Relaxed structures: Ga3NSb2

In Ga3NSb2, a fraction x of the N atoms was replaced by P. Every composition used one cell of 12 atoms with 2 of these sites, and the atoms and the lattice relaxed.

Ga3NSb2 (F222), relaxed in r2SCAN (our DFT code):
{"group": "F222", "cell": {"a": 5.598, "b": 5.599, "c": 16.801}, "sites": [["Ga", "4a", 0, 0, 0], ["Ga", "8g", 0, 0, 0.3019], ["N", "4d", 0.25, 0.25, 0.75], ["Sb", "8h", 0.25, 0.25, 0.0975]]}

Ga3NSb2 (F222), relaxed in PBEsol (our DFT code):
{"group": "F222", "cell": {"a": 5.54, "b": 5.542, "c": 16.97}, "sites": [["Ga", "4a", 0, 0, 0], ["Ga", "8g", 0, 0, 0.3], ["N", "4c", 0.25, 0.25, 0.25], ["Sb", "8h", 0.25, 0.25, 0.5977]]}

Ga3NSb2 (F222), relaxed in SG4 (VASP):
{"group": "F222", "cell": {"a": 5.525, "b": 5.528, "c": 16.956}, "sites": [["Ga", "4a", 0, 0, 0], ["Ga", "8g", 0, 0, 0.2989], ["N", "4c", 0.25, 0.25, 0.25], ["Sb", "8h", 0.25, 0.25, 0.598]]}

Ga3NSb2 (F222), relaxed in HSE06 (our DFT code):
{"group": "F222", "cell": {"a": 5.619, "b": 5.621, "c": 16.646}, "sites": [["Ga", "4a", 0, 0, 0], ["Ga", "8g", 0, 0, 0.3024], ["N", "4c", 0.25, 0.25, 0.25], ["Sb", "8h", 0.25, 0.25, 0.5978]]}

Ga3NSb2 (F222), relaxed in LDA (CP2K):
{"group": "F222", "cell": {"a": 5.52, "b": 5.522, "c": 16.748}, "sites": [["Ga", "4a", 0, 0, 0], ["Ga", "8g", 0, 0, 0.3013], ["N", "4c", 0.25, 0.25, 0.25], ["Sb", "8h", 0.25, 0.25, 0.5974]]}

Ga6PNSb4 (C222), relaxed in PBEsol (our DFT code):
{"group": "C222", "cell": {"a": 5.738, "b": 17.119, "c": 5.743}, "sites": [["Ga", "4k", 0.25, 0.25, 0.7694], ["Ga", "8l", 0.222, 0.4383, 0.2847], ["N", "2c", 0, 0.5, 0.5], ["P", "2a", 0, 0, 0], ["Sb", "4g", 0, 0.3475, 0], ["Sb", "4h", 0, 0.1599, 0.5]]}

Ga6PNSb4 (C222), relaxed in SG4 (VASP):
{"group": "C222", "cell": {"a": 5.728, "b": 17.061, "c": 5.737}, "sites": [["Ga", "4k", 0.25, 0.25, 0.7294], ["Ga", "8l", 0.2224, 0.061, 0.2148], ["N", "2a", 0, 0, 0], ["P", "2c", 0, 0.5, 0.5], ["Sb", "4g", 0, 0.3401, 0], ["Sb", "4h", 0, 0.1518, 0.5]]}

Ga6PNSb4 (C222), relaxed in HSE06 (our DFT code):
{"group": "C222", "cell": {"a": 5.763, "b": 17.16, "c": 5.768}, "sites": [["Ga", "4k", 0.25, 0.25, 0.7306], ["Ga", "8l", 0.221, 0.0628, 0.2152], ["N", "2a", 0, 0, 0], ["P", "2c", 0, 0.5, 0.5], ["Sb", "4g", 0, 0.34, 0], ["Sb", "4h", 0, 0.1529, 0.5]]}

Ga6PNSb4 (C222), relaxed in LDA (CP2K):
{"group": "C222", "cell": {"a": 5.701, "b": 16.971, "c": 5.703}, "sites": [["Ga", "4k", 0.25, 0.25, 0.7309], ["Ga", "8l", 0.2224, 0.0624, 0.2159], ["N", "2a", 0, 0, 0], ["P", "2c", 0, 0.5, 0.5], ["Sb", "4g", 0, 0.34, 0], ["Sb", "4h", 0, 0.1527, 0.5]]}

Ga3PSb2 (I-4m2), relaxed in HSE06 (our DFT code):
{"group": "I-4m2", "cell": {"a": 4.18, "c": 17.767}, "sites": [["Ga", "2a", 0, 0, 0], ["Ga", "4e", 0, 0, 0.3222], ["P", "2d", 0, 0.5, 0.75], ["Sb", "4f", 0, 0.5, 0.0887]]}

Ga3PSb2 (I-4m2), relaxed in LDA (CP2K):
{"group": "I-4m2", "cell": {"a": 4.129, "c": 17.528}, "sites": [["Ga", "2a", 0, 0, 0], ["Ga", "4e", 0, 0, 0.3222], ["P", "2d", 0, 0.5, 0.75], ["Sb", "4f", 0, 0.5, 0.0888]]}
